Relaxed structures from a DFT study of Be on Al's site in MgAl2O4 (Fd-3m)

They can include metastable forms and reference structures, such as a clean host or a free molecule. Learned potentials proposed many of the starting structures, and made any amorphous part.

A periodic cell (Al23BeMg12O48, net moment 1 μB), relaxed in HSE06:
84
Lattice="-8.0847 -4.0424 4.0424 -4.0424 4.0424 8.0847 -4.0424 8.0847 -4.0424" pbc="T T T"
Al -4.046 6.046 -2.035
Al -6.062 8.086 -2.02
O -5.955 6.179 -1.915
O -9.986 3.943 -0.115
O -4.152 6.175 -0.112
O -5.963 7.973 -0.104
Al -2.024 2.036 0.004
Al -8.083 4.04 -0.014
Al -6.054 6.061 -0.009
O -3.938 1.915 0.106
O -6.177 4.15 0.109
O -7.969 5.959 0.098
Mg -7.075 1.01 1.01
Mg -11.117 5.052 1.01
Mg -7.084 9.075 1.045
O -3.93 0.116 1.908
O -10.216 1.924 1.906
O -2.135 1.912 1.909
O -7.971 4.159 1.914
O -6.177 5.945 1.907
Al -4.043 2.022 2.021
Al -6.056 4.038 2.022
Al -8.082 6.085 1.968
O -8.198 -0.107 2.132
O -5.953 2.127 2.137
O -12.24 3.936 2.136
O -4.149 3.93 2.132
O -9.989 6.174 2.131
Al -10.075 8.085 2.062
O -8.163 7.947 2.23
Mg -5.053 -1.008 3.019
Mg -9.092 3.02 3.033
Mg -5.082 7.091 3.04
O -8.194 -1.904 3.931
O -9.991 -0.107 3.93
O -4.144 2.123 3.941
O -5.941 3.917 3.935
O -8.243 5.883 3.893
O -9.94 7.936 3.947
Al -8.078 0.001 4.048
Al -12.14 4.037 4.04
Al -4.034 4.041 4.04
Al -10.166 6.09 4.046
Be -8.034 8.404 3.992
Al -6.05 2.003 4.05
O -6.215 8.213 4.138
O -7.97 10.03 4.142
O -6.151 0.104 4.17
O -7.962 1.91 4.161
O -10.211 4.158 4.154
O -12.037 5.951 4.154
Mg -11.116 1.009 5.049
Mg -11.081 9.074 5.039
Mg -6.993 4.979 5.135
O -12.019 4.148 5.949
O -3.934 4.163 5.949
O -7.977 8.21 5.925
O -7.963 0.104 5.97
O -6.158 1.911 5.97
O -10.223 5.947 5.95
Al -6.104 8.088 6.028
Al -8.079 2.004 6.074
Al -10.107 4.04 6.067
Al -12.135 6.061 6.069
O -9.99 2.129 6.173
O -8.194 3.916 6.185
O -14.039 6.182 6.171
O -5.947 6.183 6.177
O -12.231 7.974 6.165
Mg -9.084 7.093 7.041
Mg -9.108 -1.008 7.073
Mg -5.047 3.05 7.079
O -8.188 2.124 7.981
O -9.995 3.93 7.975
O -12.236 6.176 7.974
Al -10.106 2.023 8.083
Al -8.086 4.041 8.091
Al -14.15 6.062 8.083
O -10.218 0.116 8.195
O -12.022 1.916 8.188
O -6.178 4.163 8.191
O -10.216 1.914 9.991
Al -10.103 0.005 10.105
Al -12.121 2.036 10.102

A periodic cell (Al23BeMg12O48, charge +1, net moment 2 μB), relaxed in HSE06:
84
Lattice="-8.0847 -4.0424 4.0424 -4.0424 4.0424 8.0847 -4.0424 8.0847 -4.0424" pbc="T T T"
Al -2.05 4.046 -2.013
Al -4.05 6.045 -1.94
O -5.944 6.169 -1.892
O -9.993 3.933 -0.105
O -4.153 6.175 -0.079
O -5.929 7.978 -0.113
Al -2.032 2.028 0.006
Al -8.08 4.034 0
Al -6.07 6.07 0.023
O -3.934 1.907 0.119
O -6.187 4.159 0.124
O -7.982 5.964 0.136
Mg -6.989 9.18 0.938
Mg -7.066 1 1.017
Mg -11.123 5.066 1.007
O -3.925 0.105 1.919
O -10.229 1.892 1.914
O -2.128 1.907 1.918
O -7.982 4.124 1.917
O -6.191 5.946 1.929
O -8.225 7.921 1.853
Al -2.019 -0.004 2.017
Al -4.042 2.016 2.022
Al -6.058 4.029 2.029
Al -8.085 5.985 2.048
O -8.231 -0.104 2.107
O -5.953 2.122 2.133
O -12.227 3.917 2.127
O -4.159 3.927 2.132
O -9.993 6.166 2.154
Mg -5.052 -1.017 3.023
Mg -9.107 3.01 3.045
Mg -5.112 7.112 3.053
O -8.207 -1.903 3.921
O -10.009 -0.107 3.935
O -4.157 2.139 3.928
O -5.958 3.919 3.936
O -8.17 6.168 3.938
O -9.802 8.018 3.897
Al -8.101 -0.002 4.036
Al -6.066 2.009 4.034
Al -4.049 4.057 4.032
Al -10.085 6.063 4.043
Al -12.114 4.049 4.06
O -6.385 8.233 4.107
O -6.182 0.095 4.153
O -7.977 1.896 4.158
O -10.214 4.154 4.163
O -11.998 5.977 4.154
O -7.951 10.277 4.205
Be -8.076 7.726 4.405
Mg -11.056 9.076 5.028
Mg -11.116 1.008 5.079
Mg -7.068 5.026 5.06
O -6.176 1.89 5.943
O -3.937 4.168 5.941
O -10.204 5.965 5.946
O -7.975 0.103 5.967
O -12.026 4.168 5.967
O -8.01 8.194 5.965
Al -6.104 -0.008 6.069
Al -8.096 2.018 6.069
Al -10.105 4.04 6.074
Al -12.113 6.076 6.063
O -9.994 2.133 6.181
O -8.19 3.924 6.181
O -14.033 6.193 6.186
O -5.974 6.186 6.164
O -12.222 7.986 6.174
Mg -5.141 3.106 6.987
Mg -9.105 -1.005 7.076
Mg -9.112 7.065 7.115
O -8.182 2.118 7.98
O -9.989 3.932 7.977
O -12.238 6.158 7.977
Al -10.109 2.024 8.085
Al -8.087 4.035 8.095
Al -14.116 6.058 8.088
O -10.225 0.114 8.196
O -12.036 1.93 8.184
O -6.181 4.161 8.197
O -10.226 1.919 9.991
Al -10.104 0.02 10.104
Al -12.137 2.033 10.092

A periodic cell (Al23BeMg12O48, net moment 1 μB), relaxed in HSE06:
84
Lattice="-8.0847 -4.0424 4.0424 -4.0424 4.0424 8.0847 -4.0424 8.0847 -4.0424" pbc="T T T"
Al -4.038 6.046 -2.039
Al -6.062 8.082 -2.022
O -5.95 6.172 -1.916
O -9.997 3.931 -0.11
O -4.152 6.161 -0.121
O -5.952 7.968 -0.105
Al -2.018 2.019 0.001
Al -8.081 4.043 0
Al -6.06 6.055 -0.006
O -3.93 1.913 0.1
O -6.163 4.146 0.097
O -7.969 5.958 0.116
Mg -7.073 1.005 1.005
Mg -11.112 5.054 1.016
Mg -7.088 9.063 1.052
O -3.929 0.107 1.905
O -10.223 1.915 1.908
O -2.129 1.906 1.908
O -7.966 4.142 1.898
O -6.168 5.938 1.906
Al -4.037 2.015 2.019
Al -6.059 4.028 2.014
Al -8.073 6.084 2.032
Al -10.085 8.08 2.04
O -8.184 -0.114 2.141
O -5.945 2.121 2.13
O -12.239 3.926 2.128
O -4.145 3.923 2.131
O -9.998 6.18 2.138
O -8.187 7.965 2.238
Mg -5.05 -1.011 3.032
Mg -9.085 3.029 3.029
Mg -5.016 7.029 2.996
O -8.193 -1.914 3.934
O -10.001 -0.116 3.924
O -4.14 2.114 3.939
O -5.936 3.917 3.93
O -8.213 5.991 3.905
Al -8.079 -0.005 4.047
Al -6.052 2.01 4.043
Al -12.125 4.038 4.034
Al -4.029 4.027 4.043
Al -10.106 6.078 4.049
O -9.988 7.979 3.956
Be -8.372 8.364 4.055
O -7.976 9.983 4.133
O -6.159 0.106 4.166
O -7.965 1.903 4.154
O -10.21 4.147 4.151
O -12.012 5.951 4.154
O -5.977 8.217 4.181
Mg -11.112 1.005 5.05
Mg -7.032 5.017 5.082
Mg -11.127 9.095 5.062
O -7.968 8.189 5.84
O -12.007 4.144 5.942
O -7.967 0.107 5.957
O -6.169 1.906 5.957
O -3.926 4.151 5.954
O -10.213 5.949 5.952
Al -8.08 2.012 6.065
Al -10.096 4.039 6.06
Al -12.124 6.056 6.064
Al -14.145 8.08 6.063
Al -6.082 8.077 6.055
O -9.992 2.125 6.172
O -8.189 3.922 6.178
O -14.035 6.169 6.175
O -5.941 6.172 6.174
O -12.238 7.969 6.178
Mg -9.068 7.091 7.03
Mg -9.093 -1.018 7.074
Mg -5.05 3.036 7.069
O -8.193 2.128 7.975
O -9.994 3.926 7.97
O -12.235 6.172 7.97
Al -10.099 2.014 8.084
Al -8.084 4.041 8.083
Al -14.162 6.068 8.078
O -10.207 0.104 8.196
O -12.004 1.895 8.195
O -6.172 4.15 8.191
O -10.209 1.906 9.996
Al -12.116 2.022 10.106

A periodic cell (Al23BeMg12O48, net moment 1 μB), relaxed in DD-RSH-CAM:
84
Lattice="-8.0847 -4.0424 4.0424 -4.0424 4.0424 8.0847 -4.0424 8.0847 -4.0424" pbc="T T T"
Al -2.038 4.036 -1.965
Al -4.035 6.043 -2.039
Al -6.058 8.075 -2.022
O -5.942 6.166 -1.919
O -9.998 3.951 -0.112
O -4.158 6.155 -0.124
O -5.946 7.961 -0.111
Al -2.018 2.007 0.001
Al -8.07 4.053 0.006
Al -6.065 6.051 -0.007
O -3.921 1.907 0.106
O -6.159 4.144 0.093
O -7.96 5.955 0.126
Mg -7.068 1.016 1.008
Mg -11.121 5.069 1.022
Mg -7.085 9.066 1.051
O -3.921 0.108 1.902
O -10.219 1.908 1.896
O -2.129 1.899 1.904
O -7.957 4.127 1.879
O -6.168 5.928 1.902
Al -4.035 2.014 2.022
Al -6.064 4.024 2.014
Al -10.09 8.08 2.036
O -8.203 -0.111 2.135
O -5.937 2.125 2.135
O -12.24 3.914 2.122
O -4.148 3.923 2.137
Al -8.08 6.078 2.089
O -10.007 6.194 2.132
O -8.198 7.976 2.222
Mg -4.96 6.968 2.941
Mg -5.044 -1.012 3.041
Mg -9.084 3.045 3.032
O -8.199 -1.903 3.928
O -9.996 -0.118 3.935
O -4.142 2.119 3.935
O -5.935 3.916 3.931
O -8.239 6.013 3.906
O -10.014 7.987 3.946
Al -6.055 2.016 4.046
Al -12.12 4.037 4.031
Al -4.035 4.022 4.046
Al -10.063 6.053 4.048
Be -8.438 8.335 4.042
Al -8.072 0 4.052
O -7.956 9.947 4.127
O -6.168 0.115 4.16
O -7.968 1.902 4.156
O -10.242 4.123 4.157
O -12.005 5.943 4.158
O -5.868 8.233 4.182
Mg -7.077 5.044 5.049
Mg -11.111 1.003 5.053
Mg -11.14 9.097 5.065
O -7.933 8.19 5.838
O -7.974 0.115 5.95
O -12.009 4.149 5.943
O -6.177 1.905 5.952
O -3.922 4.154 5.953
O -10.221 5.939 5.955
Al -8.082 2.016 6.065
Al -10.098 4.039 6.055
Al -12.123 6.06 6.057
O -9.998 2.128 6.182
O -8.197 3.916 6.183
O -14.035 6.181 6.186
O -5.945 6.179 6.176
O -12.246 7.971 6.188
Mg -9.061 7.083 7.019
Mg -9.087 -1.02 7.079
Mg -5.048 3.026 7.067
O -8.202 2.131 7.973
O -9.996 3.923 7.97
O -12.254 6.171 7.968
Al -10.095 2.017 8.087
Al -8.086 4.039 8.08
Al -14.16 6.142 8.08
O -10.211 0.107 8.204
O -11.997 1.889 8.204
O -6.173 4.148 8.195
O -10.216 1.909 9.994
Al -10.103 0.004 10.101
Al -12.125 2.019 10.109

A periodic cell (Al23BeMg12O48, charge -1), relaxed in DD-RSH-CAM:
84
Lattice="-8.0847 -4.0424 4.0424 -4.0424 4.0424 8.0847 -4.0424 8.0847 -4.0424" pbc="T T T"
Al -4.044 6.029 -2.06
Al -6.056 8.08 -2.018
O -5.957 6.182 -1.904
O -9.988 3.932 -0.12
O -4.158 6.178 -0.118
O -5.952 7.977 -0.113
Al -2.017 2.024 -0.004
Al -8.087 4.042 0.004
Al -6.061 6.065 0
O -3.928 1.906 0.114
O -6.172 4.152 0.112
O -7.963 5.947 0.114
Mg -7.084 1.012 1.007
Mg -11.109 5.044 1.016
Mg -7.084 9.084 1.034
O -3.928 0.116 1.908
O -10.214 1.912 1.914
O -2.133 1.907 1.907
O -7.964 4.155 1.907
O -6.165 5.946 1.904
Al -4.04 2.021 2.021
Al -6.066 4.048 2.017
O -8.192 -0.121 2.138
O -5.948 2.136 2.135
O -12.244 3.934 2.138
O -4.152 3.926 2.134
Al -8.077 6.1 2.055
O -9.994 6.172 2.133
O -8.204 7.964 2.118
Al -10.067 8.09 2.055
Mg -5.048 -1.012 3.043
Mg -9.098 3.039 3.026
Mg -5.073 7.086 3.042
O -8.193 -1.913 3.932
O -9.989 -0.12 3.93
O -4.153 2.137 3.927
O -5.947 3.929 3.927
O -8.2 6.177 3.926
O -9.994 7.967 3.925
Al -8.082 0 4.042
Al -6.063 2.019 4.046
Al -12.122 4.042 4.039
Al -4.042 4.043 4.043
Al -10.07 6.098 4.048
Be -8.102 8.064 4.053
O -6.178 0.12 4.152
O -7.972 1.912 4.154
O -10.218 4.154 4.161
O -12.008 5.949 4.161
O -6.159 8.203 4.162
O -7.965 10.006 4.161
Mg -11.117 1.012 5.041
Mg -7.085 5.073 5.04
Mg -11.091 9.085 5.042
O -7.971 0.121 5.948
O -6.178 1.92 5.946
O -3.924 4.157 5.947
O -12.012 4.152 5.953
O -10.221 5.945 5.96
Al -6.096 8.08 6.025
O -7.966 8.201 5.956
Al -8.077 2.019 6.062
Al -10.108 4.046 6.059
Al -12.125 6.064 6.064
Al -14.142 8.081 6.068
O -9.988 2.135 6.176
O -8.198 3.929 6.178
O -14.029 6.182 6.167
O -5.945 6.165 6.181
O -12.236 7.975 6.173
Mg -9.082 -1.012 7.076
Mg -5.038 3.014 7.087
Mg -9.083 7.085 7.052
O -8.197 2.136 7.972
O -9.99 3.926 7.973
O -12.241 6.181 7.966
Al -10.104 2.021 8.084
Al -8.081 4.043 8.083
Al -14.185 6.025 8.08
O -10.217 0.116 8.196
O -12.01 1.906 8.197
O -6.176 4.157 8.2
O -10.219 1.908 9.991
Al -12.13 2.024 10.107

A periodic cell (Al23BeMg12O48, net moment 1 μB), relaxed in DD-RSH-CAM:
84
Lattice="-8.0847 -4.0424 4.0424 -4.0424 4.0424 8.0847 -4.0424 8.0847 -4.0424" pbc="T T T"
Al -4.041 6.05 -2.03
O -5.948 6.185 -1.912
O -9.979 3.941 -0.121
O -4.16 6.181 -0.112
O -5.96 7.966 -0.11
Al -2.022 2.038 0.005
Al -8.079 4.038 -0.015
Al -6.054 6.059 -0.012
O -3.932 1.912 0.106
O -6.177 4.154 0.108
O -7.968 5.957 0.096
Mg -7.075 1.012 1.007
Mg -11.117 5.048 1.01
Mg -7.078 9.078 1.043
O -3.93 0.117 1.904
O -10.215 1.926 1.904
O -2.138 1.911 1.906
O -7.972 4.163 1.904
O -6.184 5.947 1.903
Al -2.023 0.003 2.02
Al -4.042 2.02 2.018
Al -6.063 4.04 2.018
Al -8.081 6.081 1.95
O -8.197 -0.109 2.133
O -5.947 2.132 2.138
O -12.248 3.935 2.141
O -4.157 3.924 2.136
O -9.982 6.17 2.133
Al -10.071 8.079 2.07
O -8.164 7.937 2.222
Mg -5.058 -1.005 3.019
Mg -9.091 3.025 3.036
Mg -5.084 7.093 3.042
O -8.195 -1.906 3.93
O -9.99 -0.11 3.932
O -4.146 2.126 3.934
O -5.934 3.911 3.931
O -8.228 5.853 3.904
O -9.952 7.924 3.947
Al -8.082 -0.004 4.044
Al -6.049 2.003 4.048
Al -12.142 4.034 4.043
Al -4.033 4.041 4.041
Al -10.183 6.087 4.043
Be -8.028 8.427 3.987
O -6.207 8.226 4.147
O -7.964 10.038 4.147
O -6.159 0.11 4.178
O -7.958 1.901 4.168
O -10.224 4.164 4.153
O -12.038 5.948 4.156
Mg -11.121 1.01 5.049
Mg -11.082 9.075 5.042
Mg -6.967 4.948 5.16
O -12.018 4.154 5.949
O -3.933 4.168 5.946
O -10.228 5.946 5.942
O -7.965 8.226 5.938
O -7.957 0.11 5.961
O -6.164 1.902 5.965
Al -6.101 8.093 6.031
Al -8.082 2.004 6.077
Al -10.109 4.041 6.062
Al -12.138 6.06 6.07
O -9.991 2.133 6.176
O -8.197 3.912 6.191
O -14.036 6.188 6.178
O -5.945 6.185 6.181
O -12.236 7.969 6.169
Mg -9.083 7.094 7.037
Mg -9.108 -1.004 7.07
Mg -5.048 3.047 7.077
O -8.194 2.127 7.98
O -9.992 3.926 7.969
O -12.238 6.181 7.967
Al -10.108 2.022 8.082
Al -8.087 4.041 8.093
Al -14.146 6.066 8.087
O -10.222 0.119 8.197
O -12.02 1.913 8.194
O -6.18 4.167 8.191
O -10.221 1.912 9.987
Al -10.104 0.006 10.103
Al -12.122 2.038 10.104

A periodic cell (Al23BeMg12O48, charge +1, net moment 2 μB), relaxed in DD-RSH-CAM:
84
Lattice="-8.0847 -4.0424 4.0424 -4.0424 4.0424 8.0847 -4.0424 8.0847 -4.0424" pbc="T T T"
Al -2.048 4.043 -2.012
Al -6.057 8.079 -2.02
Al -4.054 6.054 -1.931
O -5.94 6.171 -1.887
O -9.985 3.926 -0.109
O -4.154 6.174 -0.081
O -5.928 7.972 -0.113
Al -2.032 2.031 0.007
Al -8.08 4.036 -0.001
Al -6.072 6.064 0.022
O -3.931 1.905 0.128
O -6.188 4.155 0.129
O -7.978 5.947 0.132
Mg -6.976 9.198 0.92
Mg -7.065 1 1.018
Mg -11.118 5.063 1.009
O -8.216 7.927 1.826
O -3.92 0.109 1.917
O -10.24 1.887 1.909
O -2.133 1.903 1.918
O -7.982 4.125 1.917
O -6.195 5.941 1.923
Al -4.043 2.017 2.025
Al -6.061 4.028 2.03
Al -8.082 5.975 2.036
O -8.231 -0.107 2.113
O -5.95 2.126 2.139
O -12.226 3.919 2.141
O -4.166 3.925 2.136
O -9.982 6.172 2.156
Mg -5.052 -1.019 3.025
Mg -9.11 3.006 3.044
Mg -5.114 7.109 3.051
O -8.21 -1.902 3.921
O -10.004 -0.11 3.933
O -4.161 2.146 3.923
O -5.955 3.914 3.935
O -8.176 6.171 3.929
O -9.813 8.001 3.894
Al -8.098 -0.004 4.037
Al -6.068 2.006 4.036
Al -4.05 4.059 4.031
Al -10.088 6.062 4.044
Al -12.115 4.049 4.058
O -6.376 8.235 4.121
O -6.187 0.097 4.157
O -7.978 1.891 4.16
O -10.217 4.156 4.166
O -11.999 5.972 4.158
O -7.96 10.303 4.199
Be -8.077 7.715 4.416
Mg -11.055 9.077 5.03
Mg -11.116 1.007 5.083
Mg -7.073 5.028 5.054
O -6.18 1.89 5.942
O -3.935 4.177 5.935
O -10.206 5.962 5.945
O -7.972 0.106 5.967
O -12.022 4.171 5.96
O -8.005 8.198 5.963
Al -6.109 -0.004 6.073
Al -8.095 2.018 6.068
Al -10.104 4.042 6.074
Al -12.111 6.075 6.061
O -9.988 2.138 6.185
O -8.191 3.919 6.185
O -14.028 6.194 6.187
O -5.974 6.184 6.169
O -12.222 7.977 6.179
Mg -5.156 3.128 6.974
Mg -9.104 -1.003 7.075
Mg -9.11 7.064 7.115
O -8.185 2.123 7.975
O -9.984 3.928 7.974
O -12.241 6.16 7.973
Al -10.106 2.024 8.087
Al -8.088 4.036 8.098
Al -14.111 6.055 8.084
O -10.23 0.116 8.2
O -12.029 1.927 8.189
O -6.186 4.169 8.205
O -10.23 1.913 9.989
Al -10.102 0.018 10.105
Al -12.139 2.036 10.093
